Relaxed structures: TiNiGe

Biaxial strain was applied to TiNiGe in the (10-10) plane. Positive strain is tensile. The atoms and the rest of the lattice relaxed, so that the only stress is the imposed one.

TiNiGe (P-62m), relaxed in optPBE-vdW (VASP):
{"group": "P-62m", "cell": {"a": 6.291, "c": 3.712}, "sites": [["Ge", "1a", 0, 0, 0], ["Ge", "2d", "1/3", "2/3", 0.5], ["Ni", "3g", 0, 0.7497, 0.5], ["Ti", "3f", 0, 0.4212, 0]]}

TiNiGe (P-62m), -1.6% biaxial strain in the (10-10) plane, relaxed in r2SCAN (VASP):
{"group": "Amm2", "cell": {"a": 3.639, "b": 10.919, "c": 6.11}, "sites": [["Ge", "2a", 0, 0, 0.0011], ["Ge", "4e", 0.5, 0.1655, 0.5], ["Ni", "2b", 0.5, 0, 0.2494], ["Ni", "4e", 0.5, 0.1266, 0.8791], ["Ti", "2a", 0, 0, 0.5767], ["Ti", "4d", 0, 0.2107, 0.2073]]}

TiNiGe (P-62m), -1.6% biaxial strain in the (10-10) plane, relaxed in PBEsol (VASP):
{"group": "Amm2", "cell": {"a": 3.616, "b": 10.869, "c": 6.08}, "sites": [["Ge", "2a", 0, 0, 0.0011], ["Ge", "4e", 0.5, 0.1657, 0.4998], ["Ni", "2b", 0.5, 0, 0.2491], ["Ni", "4e", 0.5, 0.1262, 0.8792], ["Ti", "2a", 0, 0, 0.577], ["Ti", "4d", 0, 0.2106, 0.2073]]}

TiNiGe (P-62m), -1.6% biaxial strain in the (10-10) plane, relaxed in optPBE-vdW (VASP):
{"group": "Amm2", "cell": {"a": 3.653, "b": 11.07, "c": 6.19}, "sites": [["Ge", "2a", 0, 0, 0.0006], ["Ge", "4e", 0.5, 0.1654, 0.5], ["Ni", "2b", 0.5, 0, 0.2507], ["Ni", "4e", 0.5, 0.1275, 0.8787], ["Ti", "2a", 0, 0, 0.5785], ["Ti", "4d", 0, 0.2097, 0.2064]]}

TiNiGe (P-62m), -0.8% biaxial strain in the (10-10) plane, relaxed in r2SCAN (VASP):
{"group": "Amm2", "cell": {"a": 3.669, "b": 10.835, "c": 6.159}, "sites": [["Ge", "2a", 0, 0, 0.0008], ["Ge", "4e", 0.5, 0.1661, 0.4999], ["Ni", "2b", 0.5, 0, 0.2492], ["Ni", "4e", 0.5, 0.1255, 0.8773], ["Ti", "2a", 0, 0, 0.5768], ["Ti", "4d", 0, 0.2112, 0.2095]]}

TiNiGe (P-62m), -0.8% biaxial strain in the (10-10) plane, relaxed in PBEsol (VASP):
{"group": "Amm2", "cell": {"a": 3.645, "b": 10.783, "c": 6.13}, "sites": [["Ge", "2a", 0, 0, 0.0007], ["Ge", "4e", 0.5, 0.1662, 0.4999], ["Ni", "2b", 0.5, 0, 0.2487], ["Ni", "4e", 0.5, 0.1251, 0.8775], ["Ti", "2a", 0, 0, 0.5771], ["Ti", "4d", 0, 0.211, 0.2094]]}

TiNiGe (P-62m), -0.8% biaxial strain in the (10-10) plane, relaxed in optPBE-vdW (VASP):
{"group": "Amm2", "cell": {"a": 3.683, "b": 10.981, "c": 6.24}, "sites": [["Ge", "2a", 0, 0, 0.0005], ["Ge", "4e", 0.5, 0.1661, 0.4999], ["Ni", "2b", 0.5, 0, 0.2505], ["Ni", "4e", 0.5, 0.1263, 0.8767], ["Ti", "2a", 0, 0, 0.5787], ["Ti", "4d", 0, 0.2102, 0.2085]]}

TiNiGe (P-62m), +0.8% biaxial strain in the (10-10) plane, relaxed in r2SCAN (VASP):
{"group": "Amm2", "cell": {"a": 3.728, "b": 10.676, "c": 6.259}, "sites": [["Ge", "2a", 0, 0, 0.9988], ["Ge", "4e", 0.5, 0.1671, 0.5002], ["Ni", "2b", 0.5, 0, 0.2486], ["Ni", "4e", 0.5, 0.1237, 0.874], ["Ti", "2a", 0, 0, 0.5767], ["Ti", "4d", 0, 0.2119, 0.2138]]}

TiNiGe (P-62m), +0.8% biaxial strain in the (10-10) plane, relaxed in PBEsol (VASP):
{"group": "Amm2", "cell": {"a": 3.704, "b": 10.625, "c": 6.228}, "sites": [["Ge", "2a", 0, 0, 0.9989], ["Ge", "4e", 0.5, 0.167, 0.5002], ["Ni", "2b", 0.5, 0, 0.2476], ["Ni", "4e", 0.5, 0.1234, 0.8745], ["Ti", "2a", 0, 0, 0.5772], ["Ti", "4d", 0, 0.2117, 0.2135]]}

TiNiGe (P-62m), +0.8% biaxial strain in the (10-10) plane, relaxed in optPBE-vdW (VASP):
{"group": "Amm2", "cell": {"a": 3.742, "b": 10.815, "c": 6.341}, "sites": [["Ge", "2a", 0, 0, 0.9991], ["Ge", "4e", 0.5, 0.1671, 0.5002], ["Ni", "2b", 0.5, 0, 0.2499], ["Ni", "4e", 0.5, 0.1243, 0.8732], ["Ti", "2a", 0, 0, 0.5788], ["Ti", "4d", 0, 0.2109, 0.2127]]}

TiNiGe (P-62m), +1.6% biaxial strain in the (10-10) plane, relaxed in r2SCAN (VASP):
{"group": "Amm2", "cell": {"a": 3.757, "b": 10.602, "c": 6.308}, "sites": [["Ge", "2a", 0, 0, 0.9973], ["Ge", "4e", 0.5, 0.1674, 0.5004], ["Ni", "2b", 0.5, 0, 0.2481], ["Ni", "4e", 0.5, 0.1231, 0.8726], ["Ti", "2a", 0, 0, 0.5767], ["Ti", "4d", 0, 0.2121, 0.2159]]}

TiNiGe (P-62m), +1.6% biaxial strain in the (10-10) plane, relaxed in PBEsol (VASP):
{"group": "Amm2", "cell": {"a": 3.733, "b": 10.55, "c": 6.278}, "sites": [["Ge", "2a", 0, 0, 0.9975], ["Ge", "4e", 0.5, 0.1673, 0.5005], ["Ni", "2b", 0.5, 0, 0.2469], ["Ni", "4e", 0.5, 0.1228, 0.8731], ["Ti", "2a", 0, 0, 0.5772], ["Ti", "4d", 0, 0.2119, 0.2155]]}

TiNiGe (P-62m), +1.6% biaxial strain in the (10-10) plane, relaxed in optPBE-vdW (VASP):
{"group": "Amm2", "cell": {"a": 3.772, "b": 10.737, "c": 6.391}, "sites": [["Ge", "2a", 0, 0, 0.9977], ["Ge", "4e", 0.5, 0.1675, 0.5005], ["Ni", "2b", 0.5, 0, 0.2494], ["Ni", "4e", 0.5, 0.1236, 0.8718], ["Ti", "2a", 0, 0, 0.5788], ["Ti", "4d", 0, 0.211, 0.2148]]}

TiNiGe (P-62m), +1.6% biaxial strain in the (10-10) plane, other dimensions held, relaxed in r2SCAN (VASP):
{"group": "Amm2", "cell": {"a": 3.757, "b": 10.754, "c": 6.308}, "sites": [["Ge", "2a", 0, 0, 0.9988], ["Ge", "4e", 0.5, 0.1671, 0.5002], ["Ni", "2b", 0.5, 0, 0.2491], ["Ni", "4e", 0.5, 0.1238, 0.8737], ["Ti", "2a", 0, 0, 0.5768], ["Ti", "4d", 0, 0.2119, 0.2138]]}

TiNiGe (P-62m), +1.6% biaxial strain in the (10-10) plane, other dimensions held, relaxed in PBEsol (VASP):
{"group": "Amm2", "cell": {"a": 3.733, "b": 10.702, "c": 6.278}, "sites": [["Ge", "2a", 0, 0, 0.9988], ["Ge", "4e", 0.5, 0.1671, 0.5002], ["Ni", "2b", 0.5, 0, 0.2479], ["Ni", "4e", 0.5, 0.1234, 0.8742], ["Ti", "2a", 0, 0, 0.5772], ["Ti", "4d", 0, 0.2117, 0.2136]]}

TiNiGe (P-62m), +1.6% biaxial strain in the (10-10) plane, other dimensions held, relaxed in optPBE-vdW (VASP):
{"group": "Amm2", "cell": {"a": 3.772, "b": 10.896, "c": 6.391}, "sites": [["Ge", "2a", 0, 0, 0.999], ["Ge", "4e", 0.5, 0.1672, 0.5002], ["Ni", "2b", 0.5, 0, 0.2504], ["Ni", "4e", 0.5, 0.1244, 0.8729], ["Ti", "2a", 0, 0, 0.5789], ["Ti", "4d", 0, 0.2108, 0.2127]]}
